Relaxed structures: RbK2Bi

One point defect at a time was put into RbK2Bi: Rb-on-K antisite; Rb vacancy. The perfect cell has 32 atoms. Its lattice was held, and the atoms relaxed.

RbK2Bi (Fm-3m), relaxed in r2SCAN (our DFT code):
{"group": "Fm-3m", "cell": {"a": 8.688}, "sites": [["Bi", "4b", 0, 0, 0.5], ["K", "8c", 0.25, 0.25, 0.25], ["Rb", "4a", 0, 0, 0]]}

RbK2Bi (Fm-3m), relaxed in PBEsol (GPAW):
{"group": "Fm-3m", "cell": {"a": 8.595}, "sites": [["Bi", "4b", 0, 0, 0.5], ["K", "8c", 0.25, 0.25, 0.25], ["Rb", "4a", 0, 0, 0]]}

RbK2Bi (Fm-3m), relaxed in vdW-DF3-opt1 (Quantum ESPRESSO):
{"group": "Fm-3m", "cell": {"a": 8.533}, "sites": [["Bi", "4b", 0, 0, 0.5], ["K", "8c", 0.25, 0.25, 0.25], ["Rb", "4a", 0, 0, 0]]}

RbK2Bi (Fm-3m), relaxed in r2SCAN+D3(BJ) (our DFT code):
{"group": "Fm-3m", "cell": {"a": 8.583}, "sites": [["Bi", "4b", 0, 0, 0.5], ["K", "8c", 0.25, 0.25, 0.25], ["Rb", "4a", 0, 0, 0]]}

A neutral Rb-on-K antisite in RbK2Bi (Fm-3m), 32-atom cell, relaxed in r2SCAN (our DFT code):
{"group": "F-43m", "cell": {"a": 17.375}, "sites": [["Bi", "16e", 0.1253, 0.1253, 0.3747], ["Bi", "16e", 0.1263, 0.1263, 0.8737], ["K", "4b", 0, 0, 0.5], ["K", "4c", 0.25, 0.25, 0.25], ["K", "4d", 0.25, 0.25, 0.75], ["K", "24f", 0, 0, 0.2505], ["K", "24g", 0.0006, 0.25, 0.75], ["Rb", "4a", 0, 0, 0], ["Rb", "16e", 0.1258, 0.1258, 0.6258], ["Rb", "16e", 0.1261, 0.1261, 0.1261]]}

A neutral Rb-on-K antisite in RbK2Bi (Fm-3m), 32-atom cell, relaxed in PBEsol (GPAW):
{"group": "F-43m", "cell": {"a": 17.19}, "sites": [["Bi", "16e", 0.1253, 0.1253, 0.3747], ["Bi", "16e", 0.1262, 0.1262, 0.8738], ["K", "4b", 0, 0, 0.5], ["K", "4c", 0.25, 0.25, 0.25], ["K", "4d", 0.25, 0.25, 0.75], ["K", "24f", 0, 0, 0.2504], ["K", "24g", 0.0006, 0.25, 0.75], ["Rb", "4a", 0, 0, 0], ["Rb", "16e", 0.1257, 0.1257, 0.6257], ["Rb", "16e", 0.1262, 0.1262, 0.1262]]}

A neutral Rb-on-K antisite in RbK2Bi (Fm-3m), 32-atom cell, relaxed in vdW-DF3-opt1 (Quantum ESPRESSO):
{"group": "F-43m", "cell": {"a": 17.065}, "sites": [["Bi", "16e", 0.1253, 0.1253, 0.3747], ["Bi", "16e", 0.1263, 0.1263, 0.8737], ["K", "4b", 0, 0, 0.5], ["K", "4c", 0.25, 0.25, 0.25], ["K", "4d", 0.25, 0.25, 0.75], ["K", "24f", 0, 0, 0.2503], ["K", "24g", 0.0004, 0.25, 0.75], ["Rb", "4a", 0, 0, 0], ["Rb", "16e", 0.1257, 0.1257, 0.6257], ["Rb", "16e", 0.1261, 0.1261, 0.1261]]}

A neutral Rb-on-K antisite in RbK2Bi (Fm-3m), 32-atom cell, relaxed in r2SCAN+D3(BJ) (our DFT code):
{"group": "F-43m", "cell": {"a": 17.167}, "sites": [["Bi", "16e", 0.1252, 0.1252, 0.3748], ["Bi", "16e", 0.1263, 0.1263, 0.8737], ["K", "4b", 0, 0, 0.5], ["K", "4c", 0.25, 0.25, 0.25], ["K", "4d", 0.25, 0.25, 0.75], ["K", "24f", 0, 0, 0.2505], ["K", "24g", 0.0005, 0.25, 0.75], ["Rb", "4a", 0, 0, 0], ["Rb", "16e", 0.1257, 0.1257, 0.6257], ["Rb", "16e", 0.126, 0.126, 0.126]]}

A neutral Rb vacancy in RbK2Bi (Fm-3m), 32-atom cell, spin-polarized, relaxed in r2SCAN (our DFT code):
{"group": "Fm-3m", "cell": {"a": 17.375}, "sites": [["Bi", "8c", 0.25, 0.25, 0.25], ["Bi", "24e", 0, 0, 0.2558], ["K", "32f", 0.1149, 0.1149, 0.1149], ["K", "32f", 0.1258, 0.1258, 0.3742], ["Rb", "4b", 0, 0, 0.5], ["Rb", "24d", 0, 0.25, 0.25]]}

A neutral Rb vacancy in RbK2Bi (Fm-3m), 32-atom cell, spin-polarized, relaxed in PBEsol (GPAW) (doubtful):
{"group": "Fm-3m", "cell": {"a": 17.19}, "sites": [["Bi", "8c", 0.25, 0.25, 0.25], ["Bi", "24e", 0, 0, 0.256], ["K", "32f", 0.1147, 0.1147, 0.1147], ["K", "32f", 0.1258, 0.1258, 0.3742], ["Rb", "4b", 0, 0, 0.5], ["Rb", "24d", 0, 0.25, 0.25]]}

A neutral Rb vacancy in RbK2Bi (Fm-3m), 32-atom cell, spin-polarized, relaxed in r2SCAN+D3(BJ) (our DFT code):
{"group": "Fm-3m", "cell": {"a": 17.167}, "sites": [["Bi", "8c", 0.25, 0.25, 0.25], ["Bi", "24e", 0, 0, 0.2557], ["K", "32f", 0.1149, 0.1149, 0.1149], ["K", "32f", 0.1258, 0.1258, 0.3742], ["Rb", "4b", 0, 0, 0.5], ["Rb", "24d", 0, 0.25, 0.25]]}
